Pt2Pd12CdAg (I4/mmm)

Pt2Pd12CdAg was modelled from PtPd6Au (P4/mmm) by replacing Au by Cd, then replacing 50% of the Cd by Ag in an ordered pattern.

How was it computed?
The geometry is from r2SCAN (VASP, 450 eV cutoff) under symmetry constraints. Values from PBEsol (VASP) and the machine-learned potential MACE-MPA-0 follow a separate relaxation.

Computing times, on virtual CPUs of a shared Intel Xeon server
Method | k-points | One run
r2SCAN (VASP) | 6×6×6 | not given
r2SCAN (GPAW) | 6×6×6 | 33 min on 8 CPUs
PBEsol (VASP) | 6×6×6 | not given
r2SCAN-L (VASP) | 6×6×6 | not given
MACE-MPA-0 | n/a | under 1 s on 1 CPU
One run is the wall time to compute the 16-atom cell from scratch, at fixed geometry with those k-points, plus any analysis of its bands, orbitals and charges, which differs between methods.

The density of states is a broadened average over interpolated bands, and can be 20% or more from the value at the Fermi level itself.

Where are the atoms?
The crystal is tetragonal (I4/mmm). Its primitive cell in fractional coordinates:
a, b, c = 5.557, 5.557, 8.88 Å; α, β, γ = 108.23°, 108.23°, 90°
Pd 0 0 0
Pd 0.5 0.5 0
Pd 0.25 0.25 0.5
Pd 0.75 0.75 0.5
Pd 0.3723 0.8723 0.2459
Pd 0.8737 0.3737 0.2459
Pd 0.6263 0.1263 0.7541
Pd 0.1277 0.6277 0.7541
Pd 0.8737 0.8723 0.2459
Pd 0.3723 0.3737 0.2459
Pd 0.1277 0.1263 0.7541
Pd 0.6263 0.6277 0.7541
Pt 0.9992 0.4992 0.9984
Pt 0.5008 0.0008 0.0016
Ag 0.25 0.75 0.5
Cd 0.75 0.25 0.5

What does the calculation predict?
Property | Method and value
Formation energy (eV/atom) | r2SCAN gives −0.086, PBEsol gives −0.071, MACE-MPA-0 gives −0.077
Volume per atom (Å³) | r2SCAN gives 15.37, PBEsol gives 14.93, MACE-MPA-0 gives 15.86
Bulk modulus (GPa) | MACE-MPA-0 gives 149
Density of states within 0.4 eV of E_F (states/eV per atom) | r2SCAN gives 1.34, PBEsol gives 1.37

It has no band gap in r2SCAN, and the states at the Fermi level are mainly Pd d.

What is known of its stability?
At 0 K, MACE-MPA-0 finds no imaginary vibration in a supercell of 64 atoms.